Relaxed structures: CrCoCu

Films of CrCoCu were cut with (010) or (110) faces. Each has the bulk's composition, and bare surfaces. Indices refer to the conventional cell of the ordered crystal (Imm2). The in-plane lattice was held at the bulk's, and all atoms relaxed.

The (010) surface of CrCoCu (Imm2), 8.7 Å film, relaxed in PBEsol (GPAW) (doubtful):
15
Lattice="7.4266 0 0 0 2.4868 0 0 0 19.9911" pbc="T T F"
Cu 6.171 1.243 6.358
Co 1.326 1.243 6.595
Cr 3.648 1.243 6.581
Cr 0.004 0 8.187
Co 4.946 0 8.181
Cu 2.468 0 8.336
Co 1.153 1.243 9.996
Cr 3.808 1.243 9.996
Cu 6.185 1.243 9.996
Cu 2.468 0 11.655
Cr 0.004 0 11.805
Co 4.946 0 11.81
Co 1.326 1.243 13.396
Cr 3.648 1.243 13.41
Cu 6.171 1.243 13.633

The (110) surface of CrCoCu (Imm2), 10.1 Å film, relaxed in PBEsol (GPAW) (doubtful):
15
Lattice="4.2899 -0.0012 0 -2.1373 3.7196 0 0 0 21.0884" pbc="T T F"
Cu -1.434 2.521 6.323
Co 2.837 0.035 6.579
Cr 0.684 1.31 6.614
Cr 1.426 2.419 8.422
Co -0.669 1.189 8.529
Cu -0.693 3.648 8.538
Cr 4.256 0.038 10.544
Cu 2.159 1.252 10.544
Co 0.05 2.473 10.544
Co 2.942 0.016 12.56
Cu -1.339 2.532 12.55
Cr 0.782 1.306 12.666
Co 3.552 1.27 14.51
Cr 1.375 2.502 14.475
Cu 1.406 0.016 14.766
